Relaxed structures: CrTe

In CrTe, the spins of the Cr atoms were started parallel, alternating in sign from one plane of Cr to the next, or absent. The atoms, the lattice and the sizes of the moments relaxed in each state.

CrTe (P63/mmc), spins ferromagnetic, relaxed in PBEsol (Quantum ESPRESSO):
{"group": "P6_3/mmc", "cell": {"a": 4.057, "c": 6.04}, "sites": [["Cr", "2a", 0, 0, 0], ["Te", "2d", "1/3", "2/3", 0.75]]}

CrTe (P63/mmc), spins alternating (0001) planes, relaxed in PBEsol (Quantum ESPRESSO):
{"group": "P6_3/mmc", "cell": {"a": 4.051, "c": 5.872}, "sites": [["Cr", "2a", 0, 0, 0], ["Te", "2d", "1/3", "2/3", 0.75]]}

CrTe (started in P63/mmc), spins alternating (10-10) planes, relaxed in PBEsol (Quantum ESPRESSO):
{"group": "Cmcm", "cell": {"a": 3.997, "b": 6.717, "c": 6.323}, "sites": [["Cr", "4a", 0, 0, 0], ["Te", "4c", 0, 0.3389, 0.25]]}

CrTe (P63/mmc), no spin, relaxed in PBEsol (Quantum ESPRESSO):
{"group": "P6_3/mmc", "cell": {"a": 4.174, "c": 4.782}, "sites": [["Cr", "2a", 0, 0, 0], ["Te", "2d", "1/3", "2/3", 0.75]]}
